Relaxed structures: PbCdSeTe

In PbCdSeTe, one Se atom in 7 was replaced by P, As or Sb. All runs used one cell of 28 atoms, in which the atoms and the lattice relaxed.

P substituting for Se in PbCdSeTe (R3m), 1 in 7, relaxed in PBEsol (GPAW):
{"group": "R3", "cell": {"a": 11.256, "c": 20.685}, "sites": [["Cd", "3a", 0, 0, 0.2554], ["Cd", "9b", 0.0418, 0.2249, 0.9254], ["Cd", "9b", 0.1434, 0.7159, 0.2558], ["P", "3a", 0, 0, 0.9911], ["Pb", "3a", 0, 0, 0.7454], ["Pb", "9b", 0.05, 0.2395, 0.4114], ["Pb", "9b", 0.1501, 0.7082, 0.7426], ["Se", "9b", 0.0489, 0.2371, 0.6588], ["Se", "9b", 0.1432, 0.7142, 0.9915], ["Te", "3a", 0, 0, 0.5069], ["Te", "9b", 0.0429, 0.2386, 0.1754], ["Te", "9b", 0.1385, 0.7121, 0.5062]]}

As substituting for Se in PbCdSeTe (R3m), 1 in 7, relaxed in PBEsol (GPAW):
{"group": "R3", "cell": {"a": 11.282, "c": 20.725}, "sites": [["As", "3a", 0, 0, 0.9885], ["Cd", "3a", 0, 0, 0.2561], ["Cd", "9b", 0.0442, 0.2331, 0.9234], ["Cd", "9b", 0.143, 0.7148, 0.2561], ["Pb", "3a", 0, 0, 0.7454], ["Pb", "9b", 0.0495, 0.2389, 0.4117], ["Pb", "9b", 0.1481, 0.7105, 0.7431], ["Se", "9b", 0.0481, 0.2364, 0.6593], ["Se", "9b", 0.1425, 0.7127, 0.9921], ["Te", "3a", 0, 0, 0.5076], ["Te", "9b", 0.0445, 0.2381, 0.1756], ["Te", "9b", 0.1386, 0.7126, 0.5062]]}

Sb substituting for Se in PbCdSeTe (R3m), 1 in 7, relaxed in PBEsol (GPAW):
{"group": "R3", "cell": {"a": 11.348, "c": 20.803}, "sites": [["Cd", "3a", 0, 0, 0.2567], ["Cd", "9b", 0.0492, 0.2477, 0.9225], ["Cd", "9b", 0.1424, 0.7133, 0.2561], ["Pb", "3a", 0, 0, 0.7455], ["Pb", "9b", 0.0484, 0.2381, 0.4121], ["Pb", "9b", 0.1418, 0.7152, 0.7448], ["Sb", "3a", 0, 0, 0.9836], ["Se", "9b", 0.0467, 0.2347, 0.6598], ["Se", "9b", 0.1407, 0.7086, 0.9923], ["Te", "3a", 0, 0, 0.5085], ["Te", "9b", 0.0467, 0.2368, 0.1752], ["Te", "9b", 0.1397, 0.7144, 0.5058]]}
